Relaxed structures: WMoIr3Co3

One point defect at a time was put into WMoIr3Co3: Co vacancy; Ir vacancy. The perfect cell has 24 atoms. Its lattice was held, and the atoms relaxed.

WMoIr3Co3 (P-6m2), spin-polarized, relaxed in PBEsol:
{"group": "P-6m2", "cell": {"a": 5.345, "c": 4.176}, "sites": [["Co", "3j", 0.0042, 0.5021, 0], ["Ir", "3k", 0.3413, 0.1707, 0.5], ["Mo", "1a", 0, 0, 0], ["W", "1d", "1/3", "2/3", 0.5]]}

A neutral Co vacancy in WMoIr3Co3 (P-6m2), 24-atom cell, spin-polarized, relaxed in PBEsol:
23
Lattice="5.3451 0 4.1764 -2.6726 4.629 4.1764 -2.6726 -4.629 4.1764" pbc="T T T"
Co -1.385 -2.267 4.19
Co 1.385 -2.267 4.163
Mo 0 0.007 4.176
Co 2.697 -0.021 4.171
Co -1.368 2.286 4.166
Co 1.368 2.286 4.187
W -0.002 3.119 6.209
Ir -1.293 -3.859 6.261
Ir 1.303 -3.85 6.268
Ir -0.004 -1.593 6.26
W -2.671 -1.51 6.32
W 2.673 -1.538 6.265
Ir -3.976 0.779 6.261
Ir -1.379 0.77 6.268
Ir 1.364 0.783 6.267
Ir 3.981 0.783 6.262
Ir -2.668 3.036 6.269
Ir 2.673 3.05 6.265
Co 1.314 2.337 8.325
Co 1.359 -2.292 8.381
Mo -5.312 -0.001 8.351
Mo -0.034 -0.001 8.355
Co 2.648 -0.021 8.358

A neutral Co vacancy in WMoIr3Co3 (P-6m2), 24-atom cell, spin-polarized, relaxed in r2SCAN (doubtful):
23
Lattice="5.3651 0 4.2576 -2.6825 4.6463 4.2576 -2.6825 -4.6463 4.2576" pbc="T T T"
Co -1.416 -2.305 4.265
Mo 0 0.006 4.258
Co 2.709 -0.007 4.258
Co -1.349 2.292 4.259
Co 1.349 2.292 4.256
Ir -1.309 -3.872 6.369
Ir 1.311 -3.861 6.368
Ir -0.009 -1.58 6.383
W -2.689 -1.522 6.404
W 2.683 -1.525 6.386
Ir -3.993 0.785 6.405
Ir -1.374 0.774 6.404
Ir 1.36 0.786 6.383
Ir 4.005 0.786 6.39
Ir -2.673 3.067 6.39
W 0.006 3.125 6.369
Ir 2.683 3.081 6.386
Co 1.378 -2.317 8.523
Mo -5.36 -0.001 8.507
Mo -0.005 -0.001 8.523
Co 2.656 -0.007 8.515
Co -1.266 2.341 8.507
Co 1.305 2.33 8.507

A neutral Ir vacancy in WMoIr3Co3 (P-6m2), 24-atom cell, spin-polarized, relaxed in PBEsol:
23
Lattice="5.3451 0 4.1764 -2.6726 4.629 4.1764 -2.6726 -4.629 4.1764" pbc="T T T"
Co -1.328 -2.325 4.192
Co -2.662 -0.037 4.18
Mo 0.017 -0.01 4.176
Co 2.688 -0.02 4.184
Co -1.299 2.324 4.173
Ir -1.269 -3.841 6.244
Ir -3.985 0.796 6.248
Ir -2.681 3.064 6.225
Ir 0.019 -1.61 6.285
W 2.624 -1.61 6.263
W -2.676 -1.541 6.265
Ir -1.357 0.805 6.263
Ir 1.352 0.789 6.304
Ir 3.97 0.773 6.266
Ir 2.664 3.053 6.281
W 0.033 3.162 6.266
Mo 2.603 -4.576 8.292
Co -1.323 -2.316 8.337
Co -2.637 -0.013 8.346
Co -1.311 2.311 8.345
Co 1.366 -2.339 8.36
Mo -0.081 0.034 8.413
Co 1.298 2.337 8.353

A neutral Ir vacancy in WMoIr3Co3 (P-6m2), 24-atom cell, spin-polarized, relaxed in r2SCAN (doubtful):
23
Lattice="5.3651 0 4.2576 -2.6825 4.6463 4.2576 -2.6825 -4.6463 4.2576" pbc="T T T"
Co 2.71 0.04 4.234
Co -1.358 -2.328 4.27
Co -2.683 -0.017 4.264
Mo 0.019 -0.011 4.258
Co -1.327 2.332 4.252
Ir -1.286 -3.866 6.37
Ir 0.022 -1.6 6.403
W 2.655 -1.591 6.388
W -2.69 -1.545 6.386
Ir -4.008 0.793 6.389
Ir -1.345 0.792 6.374
Ir 1.36 0.781 6.401
Ir 4.007 0.769 6.398
Ir -2.679 3.078 6.371
W 0.022 3.142 6.385
Ir 2.675 3.074 6.384
Mo 2.653 -4.626 8.475
Co 1.348 -2.362 8.497
Co -1.346 -2.307 8.502
Co -2.646 0.014 8.533
Co -1.362 2.279 8.539
Co 1.298 2.348 8.515
Mo -0.032 0.015 8.555
